Relaxed structures: MgZn7O8

One point defect at a time was put into MgZn7O8: O vacancy (site 2 of 8); O vacancy (site 3 of 8). The perfect cell has 32 atoms. Its lattice was held, and the atoms relaxed.

A neutral O vacancy (site 2 of 8) in MgZn7O8 (Pm), 32-atom cell, relaxed in PBE (VASP):
31
Lattice="0 -6.585 0 7.7657 0 -0.0075 -0.5593 3.2925 7.7456" pbc="T T T"
Zn 6.83 -1.646 0.481
Zn 7.052 -4.939 0.645
O 3.609 -3.271 1.099
O 3.609 -0.021 1.099
Zn 2.507 -4.939 1.257
Zn 2.428 -1.646 1.274
O 6.789 -3.266 1.73
O 6.789 -0.026 1.73
Zn 4.965 -3.276 2.586
Zn 4.965 -0.016 2.586
O 1.536 -4.939 3.033
O 1.569 -1.646 3.087
Zn 0.411 -3.272 3.201
Zn 0.411 -0.02 3.201
O 4.756 -4.939 3.716
O 4.758 -1.646 3.73
Zn 2.905 1.646 4.508
Zn 2.943 -1.646 4.578
O 7.221 -3.289 4.976
O 7.221 -0.003 4.976
Mg 6.174 1.646 5.094
Mg 6.124 -1.646 5.184
O 2.701 -3.318 5.677
O 2.701 0.026 5.677
Zn 0.848 -3.302 6.456
Zn 0.848 0.01 6.456
O 5.123 -1.646 6.911
Zn 4.127 -3.434 7.135
Zn 4.127 0.141 7.135
O 0.554 -1.646 7.548
O 0.452 1.646 7.56

A neutral O vacancy (site 3 of 8) in MgZn7O8 (Pm), 32-atom cell, relaxed in PBE (VASP):
31
Lattice="0 -6.585 0 7.7657 0 -0.0075 -0.5593 3.2925 7.7456" pbc="T T T"
Zn 7.041 -5.055 0.742
Zn 7.041 -1.53 0.742
O 3.606 -3.293 1.126
O 3.672 0 1.121
Zn 2.498 -4.957 1.285
Zn 2.498 -1.628 1.285
O 6.806 -3.293 1.736
Zn 5.175 0 2.503
Zn 4.982 -3.293 2.599
O 1.496 -4.976 3.03
O 1.496 -1.609 3.03
Zn 0.254 0 3.086
Zn 0.411 -3.293 3.232
O 4.766 -4.973 3.687
O 4.766 -1.612 3.687
Zn 2.907 -1.607 4.48
Zn 2.907 1.607 4.48
O 7.213 0 4.943
O 7.2 -3.293 4.973
Mg 6.121 -1.642 5.171
Mg 6.121 1.642 5.171
O 2.655 -3.293 5.581
O 2.657 0 5.66
Zn 0.828 -3.293 6.43
Zn 0.805 0 6.451
O 5.177 -1.658 6.935
O 5.177 1.658 6.935
Zn 4.012 -3.293 7.073
Zn 4.05 0 7.135
O 0.527 -1.663 7.578
O 0.527 1.663 7.578
